Crystal record: Cs2IrClBr5 (I4mm)

The starting structure is a calculated one from the Alexandria database (agm005167764).

We optimised the atoms and lattice with plane-wave r2SCAN in our DFT code, keeping the symmetry. For comparison we relaxed it with PBEsol (our DFT code) and the machine-learned potential MACE-MPA-0.

Computing times, on virtual CPUs of a shared AMD EPYC server
Method | k-points | One run
r2SCAN (our DFT code) | 6×6×6 | 88 s on 2 CPUs
r2SCAN (VASP) | 6×6×6 | not given
PBEsol (our DFT code) | 6×6×6 | 1.8 min on 1 CPU
r2SCAN+D3(BJ)-ATM (our DFT code) | 6×6×6 | 1.7 min on 1 CPU
HSE06 (our DFT code) | 6×6×6 | 55 s on 16 CPUs
MACE-MPA-0 | n/a | under 1 s on 1 CPU
One run is the wall time to compute the 9-atom cell from scratch, at fixed geometry with those k-points, plus any analysis of its bands, orbitals and charges, which differs between methods.

r2SCAN often misses the gap of magnetic compounds like this one. The formation energy's elemental references include the Br2 molecule. The density of states is a broadened average over interpolated bands, and can be 20% or more from the value at the Fermi level itself. Bulk Cs2IrClBr5 was computed with parallel spins. At its relaxed geometry under PBEsol, the lower of two antiparallel starts ends about 15 meV per magnetic atom higher, and no other order was tried.

The crystal is tetragonal (I4mm). Its primitive cell in POSCAR format:
Cs2IrClBr5
1.0
-3.7213 3.7213 5.5048
3.7213 -3.7213 5.5048
3.7213 3.7213 -5.5048
Cl Br Cs Ir
1 5 2 1
Direct
0.4649 0.4649 0
0.0233 0.0233 0
0.4863 0.4863 0.4716
0.4863 0.0147 0
0.0147 0.0147 0.5284
0.0147 0.4863 0
0.4999 0.9999 0.5
0.9999 0.4999 0.5
0.25 0.25 0

Property | r2SCAN | PBEsol | MACE-MPA-0
Formation energy (eV/atom) | −1.322 | −1.174 | −1.195
Spin moment per atom (μB) | 0.11 | 0.11 | n/a
Volume per atom (Å³) | 33.88 | 32.02 | 36.81
Bulk modulus (GPa) | n/a | 12 | 10
Density of states at E_F (states/eV per atom) | 0.67 | 0.81 | n/a
Shear modulus (GPa) | n/a | 6 | 5

It has no band gap in r2SCAN, and the states at the Fermi level are mainly Ir d and Br p.

At 0 K, PBEsol finds no imaginary vibration at the zone centre.